Relaxed structures: Cd6S5Se

In Cd6S5Se, every Cd atom was replaced by Zn or Hg. Each began in the structure of Cd6S5Se, and the atoms and the lattice relaxed within its symmetry.

Zn6S5Se (P-4m2), relaxed in PBEsol:
{"group": "P-4m2", "cell": {"a": 3.822, "c": 16.192}, "sites": [["S", "1b", 0.5, 0.5, 0], ["S", "2e", 0, 0, 0.1636], ["S", "2f", 0.5, 0.5, 0.3272], ["Se", "1d", 0, 0, 0.5], ["Zn", "2g", 0, 0.5, 0.2453], ["Zn", "2g", 0, 0.5, 0.591], ["Zn", "2g", 0, 0.5, 0.9182]]}

Hg6S5Se (P-4m2), held on the lattice of Cd6S5Se, relaxed in PBEsol:
{"group": "P-4m2", "cell": {"a": 4.151, "c": 17.579}, "sites": [["Hg", "2g", 0, 0.5, 0.2454], ["Hg", "2g", 0, 0.5, 0.5908], ["Hg", "2g", 0, 0.5, 0.9182], ["S", "1b", 0.5, 0.5, 0], ["S", "2e", 0, 0, 0.1636], ["S", "2f", 0.5, 0.5, 0.3274], ["Se", "1d", 0, 0, 0.5]]}
